Relaxed structures: TaAu4

In TaAu4, one Ta atom in 6 was replaced by Ti, V or Cr. All runs used one cell of 30 atoms, in which the atoms and the lattice relaxed.

Ti substituting for Ta in TaAu4 (C2/m), 1 in 6, relaxed in PBEsol:
{"group": "C2/m", "cell": {"a": 9.013, "b": 12.441, "c": 9.018, "beta": 90.04}, "sites": [["Au", "4i", 0.0959, 0.5, 0.2001], ["Au", "4i", 0.0961, 0, 0.7002], ["Au", "4i", 0.2001, 0, 0.4029], ["Au", "4i", 0.2002, 0.5, 0.9053], ["Au", "8j", 0.0941, 0.1662, 0.1999], ["Au", "8j", 0.095, 0.3331, 0.7008], ["Au", "8j", 0.2003, 0.3335, 0.4057], ["Au", "8j", 0.2003, 0.1666, 0.9055], ["Ta", "2d", 0, 0.5, 0.5], ["Ta", "4g", 0, 0.3327, 0], ["Ta", "4h", 0, 0.1659, 0.5], ["Ti", "2a", 0, 0, 0]]}

V substituting for Ta in TaAu4 (C2/m), 1 in 6, spin-polarized, relaxed in PBEsol:
{"group": "C2/m", "cell": {"a": 9.045, "b": 12.339, "c": 9.05, "beta": 90.01}, "sites": [["Au", "4i", 0.096, 0.5, 0.7995], ["Au", "4i", 0.0963, 0, 0.3002], ["Au", "4i", 0.1996, 0.5, 0.0937], ["Au", "4i", 0.2006, 0, 0.5987], ["Au", "8j", 0.0937, 0.1663, 0.7999], ["Au", "8j", 0.0947, 0.333, 0.2991], ["Au", "8j", 0.2002, 0.3337, 0.5936], ["Au", "8j", 0.2008, 0.1671, 0.0947], ["Ta", "2d", 0, 0.5, 0.5], ["Ta", "4g", 0, 0.3322, 0], ["Ta", "4h", 0, 0.1647, 0.5], ["V", "2a", 0, 0, 0]]}

Cr substituting for Ta in TaAu4 (C2/m), 1 in 6, spin-polarized, relaxed in PBEsol:
{"group": "C2/m", "cell": {"a": 9.073, "b": 12.27, "c": 9.077, "beta": 90.16}, "sites": [["Au", "4i", 0.0969, 0.5, 0.7991], ["Au", "4i", 0.0971, 0, 0.3015], ["Au", "4i", 0.1984, 0.5, 0.0937], ["Au", "4i", 0.2007, 0, 0.6006], ["Au", "8j", 0.0931, 0.1665, 0.8], ["Au", "8j", 0.0939, 0.3328, 0.299], ["Au", "8j", 0.2005, 0.3339, 0.5927], ["Au", "8j", 0.2012, 0.1676, 0.0948], ["Cr", "2a", 0, 0, 0], ["Ta", "2d", 0, 0.5, 0.5], ["Ta", "4g", 0, 0.3323, 0], ["Ta", "4h", 0, 0.1641, 0.5]]}
